Relaxed structures: GaAlPSb

One point defect at a time was put into GaAlPSb: Sb-on-Al antisite; Al-on-P antisite. The perfect cell has 28 atoms. Its lattice was held, and the atoms relaxed.

GaAlPSb (R3m), relaxed in PBE (SIESTA):
{"group": "R3m", "cell": {"a": 4.18, "c": 20.501}, "sites": [["Al", "3a", 0, 0, 0.0079], ["Ga", "3a", 0, 0, 0.4932], ["P", "3a", 0, 0, 0.1244], ["Sb", "3a", 0, 0, 0.6245]]}

A neutral Sb-on-Al antisite in GaAlPSb (R3m), 28-atom cell, relaxed in PBEsol (VASP):
{"group": "R3", "cell": {"a": 10.852, "c": 20.211}, "sites": [["Al", "9b", 0.0503, 0.2365, 0.5177], ["Al", "9b", 0.1471, 0.7171, 0.8485], ["Ga", "3a", 0, 0, 0.3684], ["Ga", "9b", 0.0484, 0.2382, 0.0358], ["Ga", "9b", 0.1396, 0.7162, 0.3638], ["P", "3a", 0, 0, 0.6912], ["P", "9b", 0.0473, 0.2372, 0.4013], ["P", "9b", 0.1443, 0.7154, 0.7325], ["Sb", "3a", 0, 0, 0.2371], ["Sb", "3a", 0, 0, 0.8372], ["Sb", "9b", 0.048, 0.2443, 0.9056], ["Sb", "9b", 0.1401, 0.7184, 0.2336]]}

A neutral Sb-on-Al antisite in GaAlPSb (R3m), 28-atom cell, relaxed in PBE (SIESTA):
{"group": "R3", "cell": {"a": 11.058, "c": 20.501}, "sites": [["Al", "9b", 0.0494, 0.813, 0.8177], ["Al", "9b", 0.1467, 0.4309, 0.1489], ["Ga", "3a", 0, 0, 0.6322], ["Ga", "9b", 0.0497, 0.8062, 0.3033], ["Ga", "9b", 0.1437, 0.4286, 0.6309], ["P", "3a", 0, 0, 0.307], ["P", "9b", 0.0488, 0.8111, 0.9334], ["P", "9b", 0.1434, 0.4297, 0.2649], ["Sb", "3a", 0, 0, 0.1613], ["Sb", "3a", 0, 0, 0.7644], ["Sb", "9b", 0.0504, 0.8065, 0.4342], ["Sb", "9b", 0.1355, 0.4204, 0.7618]]}

A neutral Al-on-P antisite in GaAlPSb (R3m), 28-atom cell, relaxed in PBEsol (VASP):
{"group": "R3", "cell": {"a": 10.852, "c": 20.211}, "sites": [["Al", "3a", 0, 0, 0.8674], ["Al", "3a", 0, 0, 0.9967], ["Al", "9b", 0.0455, 0.2328, 0.6578], ["Al", "9b", 0.1425, 0.7111, 0.9883], ["Ga", "3a", 0, 0, 0.5078], ["Ga", "9b", 0.0428, 0.2371, 0.1736], ["Ga", "9b", 0.1365, 0.7176, 0.5126], ["P", "9b", 0.0434, 0.2319, 0.5411], ["P", "9b", 0.1414, 0.7066, 0.8719], ["Sb", "3a", 0, 0, 0.3771], ["Sb", "9b", 0.0489, 0.2434, 0.0422], ["Sb", "9b", 0.1398, 0.7139, 0.3794]]}

A neutral Al-on-P antisite in GaAlPSb (R3m), 28-atom cell, relaxed in PBE (SIESTA):
{"group": "R3", "cell": {"a": 11.058, "c": 20.501}, "sites": [["Al", "3a", 0, 0, 0.0002], ["Al", "3a", 0, 0, 0.1304], ["Al", "9b", 0.0442, 0.809, 0.6777], ["Al", "9b", 0.1461, 0.4339, 0.0088], ["Ga", "3a", 0, 0, 0.4928], ["Ga", "9b", 0.0505, 0.8042, 0.1547], ["Ga", "9b", 0.1398, 0.4295, 0.4931], ["P", "9b", 0.0407, 0.8082, 0.7937], ["P", "9b", 0.145, 0.4345, 0.1251], ["Sb", "3a", 0, 0, 0.6241], ["Sb", "9b", 0.0471, 0.807, 0.2888], ["Sb", "9b", 0.1381, 0.4227, 0.6256]]}
